Relaxed structures: AlBN2

In AlBN2, every Al atom was replaced by Sc or In. Each began in the structure of AlBN2, and the atoms and the lattice relaxed within its symmetry.

AlBN2 (P-62m), unstable to distortion according to a learned potential, relaxed in rev-vdW-DF2 (Quantum ESPRESSO):
{"group": "P-62m", "cell": {"a": 4.903, "c": 6.417}, "sites": [["Al", "1b", 0, 0, 0.5], ["Al", "2c", "1/3", "2/3", 0], ["B", "1a", 0, 0, 0], ["B", "2d", "1/3", "2/3", 0.5], ["N", "3f", 0, 0.7093, 0], ["N", "3g", 0, 0.3829, 0.5]]}

AlBN2 (P-62m), unstable to distortion according to a learned potential, relaxed in LDA (VASP):
{"group": "P-62m", "cell": {"a": 4.858, "c": 6.203}, "sites": [["Al", "1b", 0, 0, 0.5], ["Al", "2c", "1/3", "2/3", 0], ["B", "1a", 0, 0, 0], ["B", "2d", "1/3", "2/3", 0.5], ["N", "3f", 0, 0.7097, 0], ["N", "3g", 0, 0.3837, 0.5]]}

ScBN2 (P-62m), unstable to distortion according to a learned potential, relaxed in LDA (VASP):
{"group": "P-62m", "cell": {"a": 5.207, "c": 5.18}, "sites": [["B", "1a", 0, 0, 0], ["B", "2d", "1/3", "2/3", 0.5], ["N", "3f", 0, 0.7329, 0], ["N", "3g", 0, 0.4273, 0.5], ["Sc", "1b", 0, 0, 0.5], ["Sc", "2c", "1/3", "2/3", 0]]}

InBN2 (P-62m), unstable to distortion according to a learned potential, relaxed in LDA (VASP):
{"group": "P-62m", "cell": {"a": 5.213, "c": 6.003}, "sites": [["B", "1a", 0, 0, 0], ["B", "2d", "1/3", "2/3", 0.5], ["In", "1b", 0, 0, 0.5], ["In", "2c", "1/3", "2/3", 0], ["N", "3f", 0, 0.734, 0], ["N", "3g", 0, 0.4151, 0.5]]}

ScBN2 (P-62m), held on the lattice of AlBN2, relaxed in rev-vdW-DF2 (Quantum ESPRESSO):
{"group": "P-62m", "cell": {"a": 4.903, "c": 6.416}, "sites": [["B", "1a", 0, 0, 0], ["B", "2d", "1/3", "2/3", 0.5], ["N", "3f", 0, 0.7275, 0], ["N", "3g", 0, 0.4205, 0.5], ["Sc", "1b", 0, 0, 0.5], ["Sc", "2c", "1/3", "2/3", 0]]}

ScBN2 (P-62m), held on the lattice of AlBN2, relaxed in LDA (VASP):
{"group": "P-62m", "cell": {"a": 4.858, "c": 6.203}, "sites": [["B", "1a", 0, 0, 0], ["B", "2d", "1/3", "2/3", 0.5], ["N", "3f", 0, 0.7278, 0], ["N", "3g", 0, 0.4223, 0.5], ["Sc", "1b", 0, 0, 0.5], ["Sc", "2c", "1/3", "2/3", 0]]}
